Relaxed structures: Ir5CoAl4

In Ir5CoAl4, every Ir atom was replaced by Cu, Ru, Ag or Pt. Each began in the structure of Ir5CoAl4, and the atoms and the lattice relaxed within its symmetry.

Ir5CoAl4 (P4/mmm), spin-polarized, relaxed in BEEF-vdW (VASP):
{"group": "P4/mmm", "cell": {"a": 3.002, "c": 15.18}, "sites": [["Al", "2g", 0, 0, 0.1973], ["Al", "2g", 0, 0, 0.3994], ["Co", "1a", 0, 0, 0], ["Ir", "1d", 0.5, 0.5, 0.5], ["Ir", "2h", 0.5, 0.5, 0.1028], ["Ir", "2h", 0.5, 0.5, 0.3014]]}

Cu5CoAl4 (P4/mmm), spin-polarized, unstable to distortion according to a learned potential, relaxed in BEEF-vdW (VASP):
{"group": "P4/mmm", "cell": {"a": 3.091, "c": 13.765}, "sites": [["Al", "2g", 0, 0, 0.1879], ["Al", "2g", 0, 0, 0.3971], ["Co", "1a", 0, 0, 0], ["Cu", "1d", 0.5, 0.5, 0.5], ["Cu", "2h", 0.5, 0.5, 0.0947], ["Cu", "2h", 0.5, 0.5, 0.2967]]}

Cu5CoAl4 (P4/mmm), spin-polarized, unstable to distortion according to a learned potential, relaxed in r2SCAN (VASP) (doubtful):
{"group": "P4/mmm", "cell": {"a": 2.91, "c": 14.888}, "sites": [["Al", "2g", 0, 0, 0.1918], ["Al", "2g", 0, 0, 0.3971], ["Co", "1a", 0, 0, 0], ["Cu", "1d", 0.5, 0.5, 0.5], ["Cu", "2h", 0.5, 0.5, 0.0957], ["Cu", "2h", 0.5, 0.5, 0.2962]]}

Ru5CoAl4 (P4/mmm), spin-polarized, relaxed in BEEF-vdW (VASP) (doubtful):
{"group": "P4/mmm", "cell": {"a": 2.987, "c": 15.095}, "sites": [["Al", "2g", 0, 0, 0.2004], ["Al", "2g", 0, 0, 0.4001], ["Co", "1a", 0, 0, 0], ["Ru", "1d", 0.5, 0.5, 0.5], ["Ru", "2h", 0.5, 0.5, 0.0982], ["Ru", "2h", 0.5, 0.5, 0.299]]}

Ru5CoAl4 (P4/mmm), spin-polarized, relaxed in r2SCAN (VASP) (doubtful):
{"group": "P4/mmm", "cell": {"a": 2.975, "c": 14.934}, "sites": [["Al", "2g", 0, 0, 0.2013], ["Al", "2g", 0, 0, 0.4001], ["Co", "1a", 0, 0, 0], ["Ru", "1d", 0.5, 0.5, 0.5], ["Ru", "2h", 0.5, 0.5, 0.0981], ["Ru", "2h", 0.5, 0.5, 0.2993]]}

Ag5CoAl4 (P4/mmm), spin-polarized, unstable to distortion according to a learned potential, relaxed in BEEF-vdW (VASP):
{"group": "P4/mmm", "cell": {"a": 3.385, "c": 14.587}, "sites": [["Ag", "1d", 0.5, 0.5, 0.5], ["Ag", "2h", 0.5, 0.5, 0.0963], ["Ag", "2h", 0.5, 0.5, 0.2974], ["Al", "2g", 0, 0, 0.1849], ["Al", "2g", 0, 0, 0.3971], ["Co", "1a", 0, 0, 0]]}

Ag5CoAl4 (P4/mmm), spin-polarized, unstable to distortion according to a learned potential, relaxed in r2SCAN (VASP):
{"group": "P4/mmm", "cell": {"a": 3.323, "c": 14.394}, "sites": [["Ag", "1d", 0.5, 0.5, 0.5], ["Ag", "2h", 0.5, 0.5, 0.0968], ["Ag", "2h", 0.5, 0.5, 0.298], ["Al", "2g", 0, 0, 0.1867], ["Al", "2g", 0, 0, 0.3975], ["Co", "1a", 0, 0, 0]]}

Pt5CoAl4 (P4/mmm), spin-polarized, unstable to distortion according to a learned potential, relaxed in BEEF-vdW (VASP) (doubtful: it relaxed to a cell whose proportions differ from the given one's by over 8%):
{"group": "P4/mmm", "cell": {"a": 2.949, "c": 16.834}, "sites": [["Al", "2g", 0, 0, 0.1972], ["Al", "2g", 0, 0, 0.3993], ["Co", "1a", 0, 0, 0], ["Pt", "1d", 0.5, 0.5, 0.5], ["Pt", "2h", 0.5, 0.5, 0.1037], ["Pt", "2h", 0.5, 0.5, 0.2998]]}

Pt5CoAl4 (P4/mmm), spin-polarized, unstable to distortion according to a learned potential, relaxed in r2SCAN (VASP):
{"group": "P4/mmm", "cell": {"a": 2.844, "c": 17.56}, "sites": [["Al", "2g", 0, 0, 0.1977], ["Al", "2g", 0, 0, 0.3996], ["Co", "1a", 0, 0, 0], ["Pt", "1d", 0.5, 0.5, 0.5], ["Pt", "2h", 0.5, 0.5, 0.1042], ["Pt", "2h", 0.5, 0.5, 0.2994]]}

Ag5CoAl4 (P4/mmm), held on the lattice of Ir5CoAl4, spin-polarized, relaxed in PBEsol (VASP):
{"group": "P4/mmm", "cell": {"a": 2.971, "c": 14.98}, "sites": [["Ag", "1d", 0.5, 0.5, 0.5], ["Ag", "2h", 0.5, 0.5, 0.095], ["Ag", "2h", 0.5, 0.5, 0.294], ["Al", "2g", 0, 0, 0.1871], ["Al", "2g", 0, 0, 0.3957], ["Co", "1a", 0, 0, 0]]}

Ag5CoAl4 (P4/mmm), held on the lattice of Ir5CoAl4, spin-polarized, relaxed in BEEF-vdW (VASP):
{"group": "P4/mmm", "cell": {"a": 3.0, "c": 15.191}, "sites": [["Ag", "1d", 0.5, 0.5, 0.5], ["Ag", "2h", 0.5, 0.5, 0.0958], ["Ag", "2h", 0.5, 0.5, 0.2945], ["Al", "2g", 0, 0, 0.1881], ["Al", "2g", 0, 0, 0.396], ["Co", "1a", 0, 0, 0]]}
